Relaxed structures: B13P2

In B13P2, every B atom was replaced by C, Al or Ga. Each began in the structure of B13P2, and the atoms and the lattice relaxed within its symmetry.

B13P2 (R-3m), unstable to distortion according to a learned potential, relaxed in LDA (GPAW):
{"group": "R-3m", "cell": {"a": 6.024, "c": 12.425}, "sites": [["B", "3a", 0, 0, 0], ["B", "18h", 0.0301, 0.515, 0.1911], ["B", "18h", 0.1023, 0.2045, 0.3822], ["P", "6c", 0, 0, 0.14]]}

C13P2 (R-3m), relaxed in PBEsol (VASP):
{"group": "R-3m", "cell": {"a": 5.241, "c": 13.418}, "sites": [["C", "3a", 0, 0, 0], ["C", "18h", 0.0063, 0.5032, 0.1507], ["C", "18h", 0.1042, 0.2083, 0.2916], ["P", "6c", 0, 0, 0.115]]}

Al13P2 (R-3m), unstable to distortion according to a learned potential, relaxed in PBEsol (VASP):
{"group": "R-3m", "cell": {"a": 8.244, "c": 18.563}, "sites": [["Al", "3a", 0, 0, 0], ["Al", "18h", 0.0054, 0.5027, 0.8078], ["Al", "18h", 0.1094, 0.2189, 0.3862], ["P", "6c", 0, 0, 0.1242]]}

Ga13P2 (R-3m), unstable to distortion according to a learned potential, relaxed in PBEsol (VASP):
{"group": "R-3m", "cell": {"a": 8.09, "c": 18.055}, "sites": [["Ga", "3a", 0, 0, 0], ["Ga", "18h", 0, 0.5, 0.1927], ["Ga", "18h", 0.1086, 0.2173, 0.3832], ["P", "6c", 0, 0, 0.1242]]}

Ga13P2 (R-3m), unstable to distortion according to a learned potential, relaxed in LDA (GPAW):
{"group": "R-3m", "cell": {"a": 8.07, "c": 17.881}, "sites": [["Ga", "3a", 0, 0, 0], ["Ga", "18h", 0.0012, 0.5006, 0.1928], ["Ga", "18h", 0.1082, 0.2164, 0.3827], ["P", "6c", 0, 0, 0.1268]]}
